Crystal record: Na3Mn2VO8 (P-3m1)

The starting structure is that of K3V3O8 (P-3m1), with the V on one of its sites replaced by Mn, and K replaced by Na.

VASP relaxed the atoms and the lattice in PBE+U, with PBE PAW potentials (O, Na_pv, V_pv, Mn_pv), a 520 eV cutoff, Gaussian smearing of 0.05 eV, U = 3.25 eV on V d, U = 3.9 eV on Mn d and 5×5×3 k-points along the computed cell's own vectors. r2SCAN was run once at that geometry, with no U, from the same starting spins. The spins are collinear and spin–orbit coupling is left out, so no moment has an orbital part. An atom's moment is the part within a sphere round it, so the atoms' moments needn't add up to the cell's. In a test, such moments on V to Ni lay typically 0.2 to 0.4 μB from measured ordered moments. In a test, a search of spin orders like the one below ended with antiparallel spins for three in four known antiferromagnets, and with parallel ones for seven in eight ferromagnets.

Computing times, on virtual CPUs of a shared server
Method | k-points | Work | Runs | Total CPU time
PBE+U (VASP) | 5×5×3 | 1 cell of 14 atoms, relaxed | 15 | 3.2 h
r2SCAN (VASP) | 5×5×3 | 1 cell of 14 atoms, fixed geometry | 1 | 11 min
A total includes any relaxation, mostly from another method's geometry, and further runs for band edges, spin states, other properties or references, whose cells and meshes can differ.

A machine-learned potential finds that the relaxed structure, once disturbed, distorts and gains about 161 meV per atom or more. In a metal, r2SCAN tends to overstate moments. The PBE+U formation energy is against the pure elements, each relaxed by the same method but with no U on V or Mn. It includes the fitted corrections of Wang et al. (2021) that the Materials Project uses: −0.687 eV for each O, −1.700 eV for each V and −1.668 eV for each Mn. In a test on known compounds, such values lay typically 0.05 eV per atom from measured enthalpies, and over 0.18 in one case of ten. It doesn't show whether the crystal is stable against other compounds.

The crystal is trigonal, P-3m1 (No. 164), with a = 5.504 Å, c = 6.831 Å. These and the sites are of the conventional cell, and the computed one has 14 atoms.

Element | Site | Position | Spin moment in PBE+U (μB) | Spin moment in r2SCAN (μB)
O | 2d | 1/3, 2/3, 0.0291 | −0.15 | −0.03
O | 6i | 0.3228, 0.1614, 0.3354 | −0.08 | −0.02
Na | 1a | 0, 0, 0 | 0.00 | 0.00
Na | 2d | 1/3, 2/3, 0.3546 | 0.00 | 0.00
V | 1b | 0, 0, 1/2 | 0.63 | 0.73
Mn | 2d | 2/3, 1/3, 0.2161 | 3.01 | 2.60

Net spin moment of the 14-atom cell: PBE+U gives 6.00 μB, r2SCAN gives 6.00 μB
Formation energy: PBE+U gives −1.801 eV/atom
Volume: PBE+U gives 12.80 Å³ per atom

In PBE+U the state given has parallel spins, and no gap or one of under 0.1 eV. Its spins started with sizes of 3 μB on V and 5 μB on Mn. The crystal was first relaxed from a start with parallel spins, and two other patterns of signs were then tried at that geometry. The first state is the one given. The nearest other had antiparallel spins that cancel, and lay 5 meV per atom of Mn or V above it. So small a difference leaves the true order open. The relaxation kept the symmetry of the atoms and their starting spins. Any distortions of under 0.02 Å were then averaged out.